Crystal record: BaLaAl4 (P6/mmm)

This crystal was derived from BaLaSi4 (P6/mmm; itself made from BaSi2 by substitution) by replacing Si by Al.

We optimised the atoms and lattice with plane-wave PBEsol in GPAW, keeping the symmetry. For comparison we relaxed it with the machine-learned potential PET-OMAD-S.

Computing times, on virtual CPUs of a shared server
Method | k-points | One run
PBEsol (GPAW) | 11×11×4 | 1.8 min on 2 CPUs
r2SCAN (VASP) | 11×11×4 | not given
PET-OMAD-S | n/a | under 1 s on 1 CPU
One run is the wall time to compute the 6-atom cell from scratch, at fixed geometry with those k-points, plus any analysis of its bands, orbitals and charges, which differs between methods.

The cell's proportions changed by 33% as it relaxed. The density of states is a broadened average over interpolated bands, and can be 20% or more from the value at the Fermi level itself.

The crystal is hexagonal, P6/mmm (No. 191), with a = 4.739 Å, c = 8.057 Å. Its sites are Al 4h (1/3, 2/3, 0.199); Ba 1b (0, 0, 1/2); La 1a (0, 0, 0).

Property | PBEsol | PET-OMAD-S
Formation energy (eV/atom) | −0.310 | −0.268
Volume per atom (Å³) | 26.11 | 26.21
Bulk modulus (GPa) | n/a | 40
Density of states within 0.4 eV of E_F (states/eV per atom) | 0.67 | n/a

It has no band gap in PBEsol.

At 0 K, PET-OMAD-S finds no imaginary vibration in a supercell of 48 atoms.